Relaxed structures: HfSi4C4Sn

Biaxial strain was applied to HfSi4C4Sn in the (001) plane. Positive strain is tensile. Indices refer to the conventional cell of the ordered crystal (Cm). The atoms and the rest of the lattice relaxed, so that the only stress is the imposed one.

HfSi4C4Sn (Cm), relaxed in r2SCAN (VASP):
{"group": "Cm", "cell": {"a": 10.256, "b": 3.158, "c": 8.608, "beta": 90.03}, "sites": [["C", "2a", 0.1688, 0, 0.7707], ["C", "2a", 0.1848, 0.5, 0.4545], ["C", "2a", 0.3919, 0.5, 0.9455], ["C", "2a", 0.4406, 0, 0.6453], ["Hf", "2a", 0.2465, 0.5, 0.1331], ["Si", "2a", 0.076, 0, 0.9668], ["Si", "2a", 0.1194, 0.5, 0.6653], ["Si", "2a", 0.1279, 0, 0.352], ["Si", "2a", 0.3469, 0, 0.8295], ["Sn", "2a", 0.3972, 0.5, 0.4873]]}

HfSi4C4Sn (Cm), relaxed in PBEsol (VASP):
{"group": "Cm", "cell": {"a": 10.23, "b": 3.153, "c": 8.463, "beta": 91.06}, "sites": [["C", "2a", 0.1696, 0, 0.7705], ["C", "2a", 0.1799, 0.5, 0.4486], ["C", "2a", 0.396, 0.5, 0.9504], ["C", "2a", 0.439, 0, 0.644], ["Hf", "2a", 0.2533, 0.5, 0.1412], ["Si", "2a", 0.0809, 0, 0.9704], ["Si", "2a", 0.1192, 0.5, 0.6632], ["Si", "2a", 0.1205, 0, 0.344], ["Si", "2a", 0.3485, 0, 0.8332], ["Sn", "2a", 0.393, 0.5, 0.4846]]}

HfSi4C4Sn (Cm), relaxed in GAM (VASP):
{"group": "Cm", "cell": {"a": 10.287, "b": 3.149, "c": 8.363, "beta": 91.48}, "sites": [["C", "2a", 0.1693, 0, 0.7735], ["C", "2a", 0.1772, 0.5, 0.4505], ["C", "2a", 0.3982, 0.5, 0.9489], ["C", "2a", 0.4383, 0, 0.6431], ["Hf", "2a", 0.255, 0.5, 0.1395], ["Si", "2a", 0.0796, 0, 0.974], ["Si", "2a", 0.1162, 0.5, 0.6662], ["Si", "2a", 0.1244, 0, 0.3421], ["Si", "2a", 0.3483, 0, 0.8335], ["Sn", "2a", 0.3935, 0.5, 0.4789]]}

HfSi4C4Sn (Cm), -3% biaxial strain in the (001) plane, relaxed in r2SCAN (VASP):
{"group": "Cm", "cell": {"a": 9.944, "b": 3.063, "c": 8.76, "beta": 91.05}, "sites": [["C", "2a", 0.1688, 0, 0.7719], ["C", "2a", 0.1762, 0.5, 0.4564], ["C", "2a", 0.3959, 0.5, 0.9449], ["C", "2a", 0.4366, 0, 0.6446], ["Hf", "2a", 0.2581, 0.5, 0.1374], ["Si", "2a", 0.0836, 0, 0.9661], ["Si", "2a", 0.1182, 0.5, 0.6651], ["Si", "2a", 0.1216, 0, 0.3484], ["Si", "2a", 0.3494, 0, 0.8287], ["Sn", "2a", 0.3916, 0.5, 0.4866]]}

HfSi4C4Sn (Cm), -3% biaxial strain in the (001) plane, relaxed in PBEsol (VASP):
{"group": "Cm", "cell": {"a": 9.919, "b": 3.059, "c": 8.632, "beta": 91.98}, "sites": [["C", "2a", 0.1697, 0, 0.7717], ["C", "2a", 0.1712, 0.5, 0.4496], ["C", "2a", 0.3998, 0.5, 0.9501], ["C", "2a", 0.4352, 0, 0.644], ["Hf", "2a", 0.265, 0.5, 0.146], ["Si", "2a", 0.0885, 0, 0.9695], ["Si", "2a", 0.1136, 0, 0.3387], ["Si", "2a", 0.1184, 0.5, 0.6628], ["Si", "2a", 0.3513, 0, 0.8325], ["Sn", "2a", 0.3873, 0.5, 0.4851]]}

HfSi4C4Sn (Cm), -3% biaxial strain in the (001) plane, relaxed in GAM (VASP):
{"group": "Cm", "cell": {"a": 9.976, "b": 3.054, "c": 8.56, "beta": 92.11}, "sites": [["C", "2a", 0.1692, 0, 0.7731], ["C", "2a", 0.1698, 0.5, 0.4528], ["C", "2a", 0.4012, 0.5, 0.948], ["C", "2a", 0.4347, 0, 0.6438], ["Hf", "2a", 0.265, 0.5, 0.1434], ["Si", "2a", 0.0869, 0, 0.9702], ["Si", "2a", 0.1154, 0.5, 0.6656], ["Si", "2a", 0.1195, 0, 0.3394], ["Si", "2a", 0.3499, 0, 0.8328], ["Sn", "2a", 0.3883, 0.5, 0.4808]]}

HfSi4C4Sn (Cm), -1.5% biaxial strain in the (001) plane, relaxed in r2SCAN (VASP):
{"group": "Cm", "cell": {"a": 10.101, "b": 3.11, "c": 8.683, "beta": 90.52}, "sites": [["C", "2a", 0.1688, 0, 0.7712], ["C", "2a", 0.1807, 0.5, 0.4555], ["C", "2a", 0.3939, 0.5, 0.9451], ["C", "2a", 0.4387, 0, 0.645], ["Hf", "2a", 0.252, 0.5, 0.1353], ["Si", "2a", 0.0797, 0, 0.9663], ["Si", "2a", 0.1189, 0.5, 0.6652], ["Si", "2a", 0.1248, 0, 0.3503], ["Si", "2a", 0.3481, 0, 0.8291], ["Sn", "2a", 0.3944, 0.5, 0.487]]}

HfSi4C4Sn (Cm), -1.5% biaxial strain in the (001) plane, relaxed in PBEsol (VASP):
{"group": "Cm", "cell": {"a": 10.076, "b": 3.106, "c": 8.549, "beta": 91.46}, "sites": [["C", "2a", 0.1698, 0, 0.7709], ["C", "2a", 0.1759, 0.5, 0.4489], ["C", "2a", 0.3978, 0.5, 0.9502], ["C", "2a", 0.4373, 0, 0.6441], ["Hf", "2a", 0.2587, 0.5, 0.1438], ["Si", "2a", 0.0847, 0, 0.9697], ["Si", "2a", 0.1169, 0, 0.3414], ["Si", "2a", 0.1189, 0.5, 0.6629], ["Si", "2a", 0.3498, 0, 0.8329], ["Sn", "2a", 0.3902, 0.5, 0.4851]]}

HfSi4C4Sn (Cm), -1.5% biaxial strain in the (001) plane, relaxed in GAM (VASP):
{"group": "Cm", "cell": {"a": 10.133, "b": 3.102, "c": 8.478, "beta": 91.6}, "sites": [["C", "2a", 0.1692, 0, 0.7728], ["C", "2a", 0.1746, 0.5, 0.452], ["C", "2a", 0.3992, 0.5, 0.9483], ["C", "2a", 0.4368, 0, 0.6437], ["Hf", "2a", 0.2587, 0.5, 0.1411], ["Si", "2a", 0.0829, 0, 0.971], ["Si", "2a", 0.116, 0.5, 0.6658], ["Si", "2a", 0.1223, 0, 0.3418], ["Si", "2a", 0.3488, 0, 0.833], ["Sn", "2a", 0.3915, 0.5, 0.4805]]}

HfSi4C4Sn (Cm), +1.5% biaxial strain in the (001) plane, relaxed in r2SCAN (VASP):
{"group": "Cm", "cell": {"a": 10.411, "b": 3.205, "c": 8.52, "beta": 90.33}, "sites": [["C", "2a", 0.1687, 0, 0.2296], ["C", "2a", 0.1882, 0.5, 0.5466], ["C", "2a", 0.3903, 0.5, 0.0539], ["C", "2a", 0.4421, 0, 0.3547], ["Hf", "2a", 0.2421, 0.5, 0.8687], ["Si", "2a", 0.0726, 0, 0.0322], ["Si", "2a", 0.1198, 0.5, 0.3347], ["Si", "2a", 0.1309, 0, 0.6467], ["Si", "2a", 0.3458, 0, 0.17], ["Sn", "2a", 0.3996, 0.5, 0.5129]]}

HfSi4C4Sn (Cm), +1.5% biaxial strain in the (001) plane, relaxed in PBEsol (VASP):
{"group": "Cm", "cell": {"a": 10.383, "b": 3.2, "c": 8.352, "beta": 90.86}, "sites": [["C", "2a", 0.1695, 0, 0.7707], ["C", "2a", 0.1829, 0.5, 0.4476], ["C", "2a", 0.3947, 0.5, 0.9509], ["C", "2a", 0.4404, 0, 0.6434], ["Hf", "2a", 0.2495, 0.5, 0.1398], ["Si", "2a", 0.0775, 0, 0.972], ["Si", "2a", 0.1193, 0.5, 0.6634], ["Si", "2a", 0.1234, 0, 0.3456], ["Si", "2a", 0.3475, 0, 0.8335], ["Sn", "2a", 0.3952, 0.5, 0.4831]]}

HfSi4C4Sn (Cm), +1.5% biaxial strain in the (001) plane, relaxed in GAM (VASP):
{"group": "Cm", "cell": {"a": 10.441, "b": 3.196, "c": 8.165, "beta": 91.88}, "sites": [["C", "2a", 0.1698, 0, 0.776], ["C", "2a", 0.1769, 0.5, 0.4468], ["C", "2a", 0.3989, 0.5, 0.9506], ["C", "2a", 0.4392, 0, 0.6415], ["Hf", "2a", 0.2546, 0.5, 0.1398], ["Si", "2a", 0.077, 0, 0.9809], ["Si", "2a", 0.1158, 0.5, 0.6665], ["Si", "2a", 0.1241, 0, 0.3394], ["Si", "2a", 0.3489, 0, 0.8343], ["Sn", "2a", 0.3948, 0.5, 0.4742]]}

HfSi4C4Sn (Cm), +3% biaxial strain in the (001) plane, relaxed in r2SCAN (VASP):
{"group": "Cm", "cell": {"a": 10.564, "b": 3.252, "c": 8.398, "beta": 90.48}, "sites": [["C", "2a", 0.1684, 0, 0.2291], ["C", "2a", 0.1908, 0.5, 0.5481], ["C", "2a", 0.3891, 0.5, 0.053], ["C", "2a", 0.4433, 0, 0.3556], ["Hf", "2a", 0.239, 0.5, 0.869], ["Si", "2a", 0.0695, 0, 0.0301], ["Si", "2a", 0.1198, 0.5, 0.3347], ["Si", "2a", 0.1334, 0, 0.6456], ["Si", "2a", 0.3451, 0, 0.1698], ["Sn", "2a", 0.4017, 0.5, 0.515]]}

HfSi4C4Sn (Cm), +3% biaxial strain in the (001) plane, relaxed in PBEsol (VASP):
{"group": "Cm", "cell": {"a": 10.536, "b": 3.248, "c": 8.174, "beta": 91.14}, "sites": [["C", "2a", 0.1694, 0, 0.7729], ["C", "2a", 0.1838, 0.5, 0.446], ["C", "2a", 0.3946, 0.5, 0.9516], ["C", "2a", 0.4411, 0, 0.6413], ["Hf", "2a", 0.2485, 0.5, 0.1397], ["Si", "2a", 0.0744, 0, 0.9768], ["Si", "2a", 0.1188, 0.5, 0.6642], ["Si", "2a", 0.1253, 0, 0.3458], ["Si", "2a", 0.3474, 0, 0.8336], ["Sn", "2a", 0.3967, 0.5, 0.4781]]}

HfSi4C4Sn (Cm), +3% biaxial strain in the (001) plane, relaxed in GAM (VASP):
{"group": "Cm", "cell": {"a": 10.595, "b": 3.243, "c": 7.826, "beta": 92.6}, "sites": [["C", "2a", 0.1714, 0, 0.7841], ["C", "2a", 0.176, 0.5, 0.4399], ["C", "2a", 0.3996, 0.5, 0.9518], ["C", "2a", 0.441, 0, 0.6392], ["Hf", "2a", 0.2543, 0.5, 0.1378], ["Si", "2a", 0.0715, 0, 0.9956], ["Si", "2a", 0.1157, 0.5, 0.6676], ["Si", "2a", 0.1221, 0, 0.3323], ["Si", "2a", 0.3511, 0, 0.8357], ["Sn", "2a", 0.3973, 0.5, 0.466]]}

HfSi4C4Sn (Cm), +3% biaxial strain in the (001) plane, other dimensions held, relaxed in r2SCAN (VASP):
{"group": "Cm", "cell": {"a": 10.564, "b": 3.252, "c": 8.608, "beta": 90.06}, "sites": [["C", "2a", 0.1683, 0, 0.7702], ["C", "2a", 0.1894, 0.5, 0.4564], ["C", "2a", 0.3888, 0.5, 0.9444], ["C", "2a", 0.4428, 0, 0.6466], ["Hf", "2a", 0.2397, 0.5, 0.1268], ["Si", "2a", 0.0709, 0, 0.9653], ["Si", "2a", 0.1195, 0.5, 0.6662], ["Si", "2a", 0.1343, 0, 0.3556], ["Si", "2a", 0.3453, 0, 0.8288], ["Sn", "2a", 0.4009, 0.5, 0.4898]]}

HfSi4C4Sn (Cm), +3% biaxial strain in the (001) plane, other dimensions held, relaxed in PBEsol (VASP):
{"group": "Cm", "cell": {"a": 10.536, "b": 3.248, "c": 8.464, "beta": 91.11}, "sites": [["C", "2a", 0.1689, 0, 0.7703], ["C", "2a", 0.1851, 0.5, 0.4511], ["C", "2a", 0.3924, 0.5, 0.9488], ["C", "2a", 0.4411, 0, 0.6445], ["Hf", "2a", 0.2464, 0.5, 0.1351], ["Si", "2a", 0.0751, 0, 0.969], ["Si", "2a", 0.119, 0.5, 0.6644], ["Si", "2a", 0.1282, 0, 0.3495], ["Si", "2a", 0.3466, 0, 0.8317], ["Sn", "2a", 0.3972, 0.5, 0.4855]]}

HfSi4C4Sn (Cm), +3% biaxial strain in the (001) plane, other dimensions held, relaxed in GAM (VASP):
{"group": "Cm", "cell": {"a": 10.596, "b": 3.243, "c": 8.363, "beta": 91.53}, "sites": [["C", "2a", 0.1689, 0, 0.7739], ["C", "2a", 0.1815, 0.5, 0.4519], ["C", "2a", 0.395, 0.5, 0.9477], ["C", "2a", 0.4406, 0, 0.6431], ["Hf", "2a", 0.2482, 0.5, 0.1348], ["Si", "2a", 0.0742, 0, 0.9735], ["Si", "2a", 0.1162, 0.5, 0.667], ["Si", "2a", 0.1301, 0, 0.3472], ["Si", "2a", 0.3475, 0, 0.8317], ["Sn", "2a", 0.3978, 0.5, 0.4791]]}
